Monoclinic CsKNa2Te2 from first principles

CsKNa2Te2 was modelled from CsKNa2Te2 (P4mm) by rearranging the K and Cs atoms into a pattern of space group P21/m.

Method
The geometry is from HSE06 (VASP, 450 eV cutoff) under symmetry constraints. Single-point runs followed with G0W0@PBEsol (VASP).

Computing times, on virtual CPUs of a shared AMD EPYC server
Method | k-points | One run
HSE06 (VASP) | 2×3×2 | 5.4 min on 12 CPUs
r2SCAN (VASP) | 3×5×3 | 5.4 min on 2 CPUs
LAK (VASP) | 3×5×3 | 8.5 min on 1 CPU
B1WC (VASP) | 2×3×2 | 94 s on 16 CPUs
G0W0@PBEsol (VASP) | 2×3×2 | 18 min on 16 CPUs
evGW0@r2SCAN (VASP) | 2×2×2 | 22 min on 16 CPUs
One run is the wall time to compute the 12-atom cell from scratch, at fixed geometry with those k-points, plus any analysis of its bands, orbitals and charges, which differs between methods. Semilocal runs correct the energies, forces and stresses of HSE06 (VASP) for a coarse k-mesh, and a single run's time leaves them out.

The G0W0@PBEsol gap is rough, as its basis and k-mesh aren't fully converged. Spin-orbit coupling is left out of the properties listed below, though the crystal holds Te. The HSE06 k-mesh is coarse, which can put its gap about 0.05 eV off.

Structure
The crystal is monoclinic (P21/m). Its primitive cell in extended XYZ format, in Å:
12
Lattice="0 -5.188 -8.4619 5.1922 0 0 0 -5.2103 8.4754" pbc="T T T"
Na 2.596 -5.173 -2.932
Na 2.596 -5.222 5.533
Na 0 -2.58 -2.928
Na 0 -7.817 -2.924
K 2.596 -7.838 2.667
K 0 -5.174 8.414
Cs 2.596 -2.591 2.577
Cs 0 -5.211 0.028
Te 0 -5.132 -4.754
Te 0 -5.263 3.781
Te 2.596 -2.539 -1.176
Te 2.596 -7.859 -1.103

Properties
Band gap (eV): HSE06 gives 2.73, G0W0@PBEsol gives 3.19
Formation energy (eV/atom): HSE06 gives −1.123
Volume per atom (Å³): HSE06 gives 38.10

In HSE06 the gap is indirect; the valence edge is mainly Te p; the conduction edge is mainly Te s and Na s. The self-consistent evGW0@r2SCAN in the program VASP gives a band gap of 3.56 eV. Local-orbital LDA in the program SIESTA disagrees on the band gap, giving 1.72 eV. LDA in the program GPAW disagrees on the band gap, giving 1.72 eV. MN12-L in the program VASP has no result, as it failed a test of convergence.

Stability
At 0 K, the machine-learned potential MACE-MPA-0 finds no imaginary vibration in a supercell of 24 atoms.